Crystal record: In4Al4NP7 (Cm)

This crystal was built from Ga4Al4NP7 (Cm; itself made from GaP by substitution) by replacing Ga by In.

PBE: plane-wave DFT (VASP), gave the structure
SevenNet-0: machine-learned potential, relaxed for itself
LAK: meta-GGA DFT (VASP), at the PBE geometry

Computing times, on virtual CPUs of a shared server
Method | k-points | Work | Runs | Total CPU time
PBE (VASP) | 7×4×7 | 4 cells of 16 atoms, relaxed | 27 | 5.5 h
LAK (VASP) | 7×4×7 | 2 cells of 16 atoms, fixed geometry | 17 | 2.9 h
SevenNet-0 | n/a | 4 cells of 16 atoms, relaxed, some with phonons and elastic constants | 312 | 5.8 min
This crystal was computed as one of a series. A total includes any relaxation, mostly from another method's geometry, and further runs for band edges, spin states, other properties or references, whose cells and meshes can differ.

The formation energy's elemental references include orthorhombic P.

Band gap (eV): PBE gives 0.02, LAK gives 0.52
Formation energy (eV/atom): PBE gives −0.356, SevenNet-0 gives −0.362
Volume per atom (Å³): PBE gives 22.06, SevenNet-0 gives 22.04
Bulk modulus (GPa): SevenNet-0 gives 71
Harmonic-mean electron mass (m_e): LAK gives 0.212
Harmonic-mean hole mass (m_e): LAK gives 0.34

The PBE gap is so narrow that the bands may be crossed or inverted.

At 0 K, SevenNet-0 finds no imaginary vibration in a supercell of 64 atoms.

data_In4Al4NP7
_symmetry_space_group_name_H-M 'Cm'
_symmetry_Int_Tables_number 8
_cell_length_a 25.974
_cell_length_b 3.975
_cell_length_c 6.866
_cell_angle_alpha 90
_cell_angle_beta 95.34
_cell_angle_gamma 90
loop_
_atom_site_label
_atom_site_fract_x
_atom_site_fract_y
_atom_site_fract_z
N1 0.8446 0 0.3083
Al1 0.502 0 0.502
Al2 0.1233 0 0.3736
Al3 0.6259 0 0.8788
Al4 0.8715 0 0.5803
P1 0.5948 0 0.5346
P2 0.0963 0 0.03
P3 0.7174 0 0.917
P4 0.3493 0 0.7634
P5 0.9655 0 0.6253
P6 0.2149 0 0.4022
P7 0.4678 0 0.1738
In1 0.997 0 0.9871
In2 0.7585 0 0.2657
In3 0.3697 0 0.158
In4 0.2514 0 0.7499